Relaxed structures: Cu2ZrF8

Films of Cu2ZrF8 with (101) faces were cut to different thicknesses. Each has the bulk's composition, and bare surfaces. Indices refer to the conventional cell of the ordered crystal (I422). The in-plane lattice was held at the bulk's, and all atoms relaxed.

Cu2ZrF8 (I422), spin-polarized, relaxed in PBEsol:
{"group": "I422", "cell": {"a": 5.376, "c": 9.789}, "sites": [["Cu", "4d", 0, 0.5, 0.25], ["F", "16k", 0.1498, 0.2929, 0.882], ["Zr", "2a", 0, 0, 0]]}

Cu2ZrF8 (I422), spin-polarized, relaxed in r2SCAN:
{"group": "I422", "cell": {"a": 5.346, "c": 9.842}, "sites": [["Cu", "4d", 0, 0.5, 0.25], ["F", "16k", 0.1524, 0.2934, 0.8816], ["Zr", "2a", 0, 0, 0]]}

Cu2ZrF8 (I422), spin-polarized, relaxed in r2SCAN+D3(BJ)-ATM:
{"group": "I422", "cell": {"a": 5.305, "c": 9.847}, "sites": [["Cu", "4d", 0, 0.5, 0.25], ["F", "16k", 0.1556, 0.2941, 0.8816], ["Zr", "2a", 0, 0, 0]]}

The (101) surface of Cu2ZrF8 (I422), 4.7 Å film, spin-polarized, relaxed in HSE06:
11
Lattice="6.2507 -0.0396 0 -2.3827 4.9499 0 0 0 16.8718" pbc="T T F"
F 3.697 0.714 7.261
F -0.075 0.797 7.27
F 2.273 2.956 7.301
Cu 1.847 0.912 7.53
F -0.644 3.996 7.533
Zr 2.588 4.571 8.436
F 1.184 1.828 9.338
Cu -0.341 2.907 9.342
F 4.911 1.298 9.611
F 4.046 3.81 9.571
F 0.947 4.337 9.602

The (101) surface of Cu2ZrF8 (I422), 4.7 Å film, spin-polarized, relaxed in PBEsol:
11
Lattice="6.197 0 0 -2.3316 4.8437 0 0 0 16.8718" pbc="T T F"
F 3.652 0.661 7.228
F 2.298 2.893 7.23
F -0.103 0.846 7.292
Cu 1.817 0.906 7.506
F -0.722 3.895 7.552
Zr 2.615 4.458 8.436
F 1.272 1.871 9.32
Cu -0.307 2.866 9.366
F 4.937 1.279 9.644
F 4.036 3.729 9.642
F 0.937 4.329 9.58

The (101) surface of Cu2ZrF8 (I422), 4.7 Å film, spin-polarized, relaxed in r2SCAN:
11
Lattice="6.2062 0.0218 0 -2.318 4.8154 0 0 0 16.8718" pbc="T T F"
F 3.657 0.632 7.205
F 2.32 2.864 7.218
F -0.105 0.894 7.343
Cu 1.823 0.903 7.494
F -0.768 3.873 7.532
Zr 2.641 4.435 8.436
F 1.319 1.912 9.34
Cu -0.293 2.85 9.378
F 0.916 4.351 9.529
F 4.98 1.269 9.667
F 4.069 3.706 9.654

The (101) surface of Cu2ZrF8 (I422), 4.7 Å film, spin-polarized, relaxed in r2SCAN+D3(BJ)-ATM:
11
Lattice="6.1898 0.0359 0 -2.3008 4.7798 0 0 0 16.8718" pbc="T T F"
F 2.439 2.811 7.123
F 3.604 0.47 7.17
F -0.154 0.982 7.38
Cu 1.792 0.908 7.461
F -0.997 3.879 7.609
Zr 2.678 4.344 8.436
F 1.445 2.11 9.262
Cu -0.274 2.857 9.411
F 0.882 4.424 9.492
F 5.128 1.204 9.702
F 4.025 3.574 9.749

The (101) surface of Cu2ZrF8 (I422), 9.4 Å film, spin-polarized, relaxed in HSE06:
22
Lattice="6.2507 -0.0396 0 -2.3827 4.9499 0 0 0 21.5837" pbc="T T F"
F 2.943 3.701 6.568
F 3.57 0.332 7.221
F 0.055 1.045 7.72
Cu 1.852 0.645 7.752
F -1.306 3.775 8.129
Zr 2.656 4.34 8.34
F 2.265 2.312 8.569
F 0.833 4.146 9.434
F 4.744 1.2 9.544
Cu -0.491 2.814 9.614
F 3.584 3.945 10.23
F 0.11 2.273 11.354
F -0.85 4.604 12.04
Cu 3.536 4.753 11.97
F 1.669 4.549 12.15
F 2.21 2.286 13.015
Zr 0.38 3.245 13.244
F 5.676 1.04 13.455
Cu 3.77 1.568 13.832
F 4.578 3.222 13.864
F 2.943 0.031 14.363
F 0.701 2.622 15.016

The (101) surface of Cu2ZrF8 (I422), 9.4 Å film, spin-polarized, relaxed in PBEsol:
22
Lattice="6.197 0 0 -2.3316 4.8437 0 0 0 21.5837" pbc="T T F"
F 2.815 3.506 6.64
F 3.496 0.38 7.257
F -0.03 0.983 7.683
Cu 1.767 0.616 7.791
F -1.306 3.62 8.096
Zr 2.599 4.239 8.389
F 2.118 2.236 8.714
F 0.765 4.15 9.486
F 4.685 1.203 9.591
Cu -0.478 2.754 9.625
F 3.578 3.841 10.242
F 0.165 2.199 11.342
F -0.794 4.531 11.993
Cu 3.545 4.69 11.959
F 1.678 4.59 12.098
F 2.331 2.338 12.869
Zr 0.465 3.212 13.194
F -0.481 1.034 13.487
Cu 3.815 1.602 13.792
F -1.547 3.236 13.901
F 2.921 0.103 14.326
F 0.902 2.586 14.944

The (101) surface of Cu2ZrF8 (I422), 9.4 Å film, spin-polarized, relaxed in r2SCAN:
22
Lattice="6.2062 0.0218 0 -2.318 4.8154 0 0 0 21.5837" pbc="T T F"
F 2.741 3.381 6.672
F 3.496 0.424 7.266
F -0.064 0.94 7.593
Cu 1.744 0.64 7.73
F -1.332 3.596 8.121
Zr 2.598 4.207 8.397
F 2.029 2.209 8.771
F 0.75 4.186 9.481
F 4.756 1.206 9.599
Cu -0.456 2.757 9.635
F 3.552 3.786 10.257
F 0.242 2.192 11.327
Cu 3.546 4.684 11.948
F -0.81 4.457 11.984
F 1.677 4.632 12.103
F 2.424 2.399 12.812
Zr 0.508 3.201 13.187
F -0.452 1.054 13.463
Cu 3.828 1.644 13.853
F -1.485 3.222 13.991
F 2.905 0.139 14.317
F 1.065 2.574 14.911

The (101) surface of Cu2ZrF8 (I422), 9.4 Å film, spin-polarized, relaxed in r2SCAN+D3(BJ)-ATM:
22
Lattice="6.1898 0.0359 0 -2.3008 4.7798 0 0 0 21.5837" pbc="T T F"
F 2.708 3.305 6.694
F 3.478 0.436 7.266
F -0.091 0.915 7.528
Cu 1.718 0.654 7.69
F -1.337 3.567 8.142
Zr 2.593 4.175 8.402
F 1.961 2.189 8.793
F 0.749 4.204 9.49
F 4.792 1.204 9.604
Cu -0.427 2.754 9.648
F 3.518 3.724 10.264
F 0.303 2.176 11.32
Cu 3.521 4.655 11.936
F -0.823 4.388 11.979
F 1.655 4.64 12.094
F 2.474 2.436 12.79
Zr 0.527 3.181 13.181
F -0.435 1.058 13.441
Cu 3.825 1.668 13.894
F -1.44 3.209 14.056
F 2.898 0.156 14.317
F 1.136 2.548 14.89

The (101) surface of Cu2ZrF8 (I422), 14.1 Å film, spin-polarized, relaxed in HSE06:
33
Lattice="6.2507 -0.0396 0 -2.3827 4.9499 0 0 0 26.2955" pbc="T T F"
F 2.912 3.723 6.569
F 3.541 0.393 7.207
F 0.013 1.087 7.632
Cu 1.813 0.712 7.701
F -1.348 3.847 8.165
Zr 2.629 4.398 8.332
F 2.167 2.373 8.554
F 0.809 4.257 9.435
F 4.773 1.264 9.521
Cu -0.453 2.867 9.588
F 3.473 3.944 10.237
F 0.324 2.226 11.22
F -0.808 4.313 11.931
Cu 3.594 4.691 11.982
F 1.74 4.549 12.381
F 2.319 2.203 12.917
Zr 0.411 3.094 13.148
F -0.084 1.046 13.378
F 4.695 2.923 13.915
Cu 3.427 1.562 14.314
F 0.217 4.807 14.364
F 1.143 2.62 15.075
F 4.087 1.191 16.059
Cu 1.126 3.627 16.707
F 2.988 3.454 16.774
F -0.747 3.508 16.86
F -0.122 1.272 17.742
Zr 4.258 2.134 17.964
F 3.301 -0.012 18.13
Cu 1.398 0.512 18.594
F 2.228 2.153 18.663
F -1.813 3.912 19.088
F 4.609 1.492 19.727

The (101) surface of Cu2ZrF8 (I422), 14.1 Å film, spin-polarized, relaxed in PBEsol:
33
Lattice="6.197 0 0 -2.3316 4.8437 0 0 0 26.2955" pbc="T T F"
F 2.777 3.534 6.662
F 3.447 0.418 7.273
F -0.091 1.015 7.632
Cu 1.708 0.667 7.763
F -1.375 3.677 8.168
Zr 2.556 4.281 8.409
F 2.013 2.283 8.704
F 0.728 4.231 9.512
F 4.697 1.24 9.607
Cu -0.468 2.792 9.632
F 3.435 3.803 10.289
F 0.334 2.151 11.241
F -0.778 4.272 11.914
Cu 3.569 4.614 12.002
F 1.72 4.531 12.376
F 2.337 2.18 12.88
Zr 0.421 3.05 13.148
F -0.094 1.01 13.416
F 4.65 2.959 13.919
Cu 3.432 1.565 14.294
F 0.214 4.749 14.381
F 1.178 2.557 15.055
F 4.15 1.164 16.006
F 3.034 3.422 16.689
Cu 1.177 3.584 16.663
F -0.693 3.547 16.784
F 0.028 1.327 17.591
Zr 4.324 2.149 17.887
F 3.383 0.001 18.127
Cu 1.481 0.557 18.532
F 2.331 2.181 18.663
F -1.74 3.887 19.023
F 4.77 1.511 19.633

The (101) surface of Cu2ZrF8 (I422), 14.1 Å film, spin-polarized, relaxed in r2SCAN:
33
Lattice="6.2062 0.0218 0 -2.318 4.8154 0 0 0 26.2955" pbc="T T F"
F 2.712 3.402 6.689
F 3.434 0.438 7.272
F -0.132 0.958 7.525
Cu 1.675 0.685 7.683
F -1.403 3.654 8.195
Zr 2.553 4.238 8.412
F 1.913 2.246 8.745
F 0.718 4.254 9.511
F 4.77 1.233 9.598
Cu -0.451 2.792 9.642
F 3.407 3.742 10.302
F 0.364 2.15 11.241
F -0.793 4.249 11.901
Cu 3.562 4.6 11.993
F 1.713 4.546 12.363
F 2.359 2.203 12.894
Zr 0.427 3.05 13.148
F -0.116 1.012 13.402
F 4.662 2.999 13.932
Cu 3.466 1.588 14.302
F 0.251 4.751 14.394
F 1.17 2.538 15.055
F 4.234 1.174 15.993
F 3.027 3.359 16.697
Cu 1.177 3.576 16.654
F -0.696 3.574 16.785
F 0.129 1.388 17.55
Zr 4.379 2.152 17.884
F 3.415 0.041 18.1
Cu 1.497 0.599 18.612
F 2.411 2.182 18.771
F -1.725 3.886 19.023
F 4.933 1.505 19.607

The (101) surface of Cu2ZrF8 (I422), 14.1 Å film, spin-polarized, relaxed in r2SCAN+D3(BJ)-ATM:
33
Lattice="6.1898 0.0359 0 -2.3008 4.7798 0 0 0 26.2955" pbc="T T F"
F 2.667 3.33 6.723
F 3.404 0.437 7.285
F -0.165 0.937 7.523
Cu 1.644 0.683 7.682
F -1.42 3.609 8.209
Zr 2.531 4.197 8.435
F 1.871 2.213 8.792
F 0.697 4.234 9.528
F 4.742 1.223 9.618
Cu -0.466 2.767 9.66
F 3.391 3.702 10.323
F 0.354 2.121 11.252
F -0.782 4.234 11.896
Cu 3.557 4.578 12.003
F 1.71 4.54 12.369
F 2.362 2.197 12.876
Zr 0.431 3.036 13.148
F -0.118 1.003 13.419
F 4.648 3.011 13.926
Cu 3.466 1.591 14.292
F 0.252 4.731 14.4
F 1.194 2.525 15.043
F 4.254 1.174 15.973
Cu 1.2 3.569 16.635
F 3.048 3.351 16.678
F -0.671 3.575 16.768
F 0.176 1.397 17.504
Zr 4.404 2.155 17.86
F 3.438 0.06 18.086
Cu 1.513 0.62 18.613
F 2.443 2.192 18.773
F -1.693 3.871 19.01
F 4.997 1.507 19.573
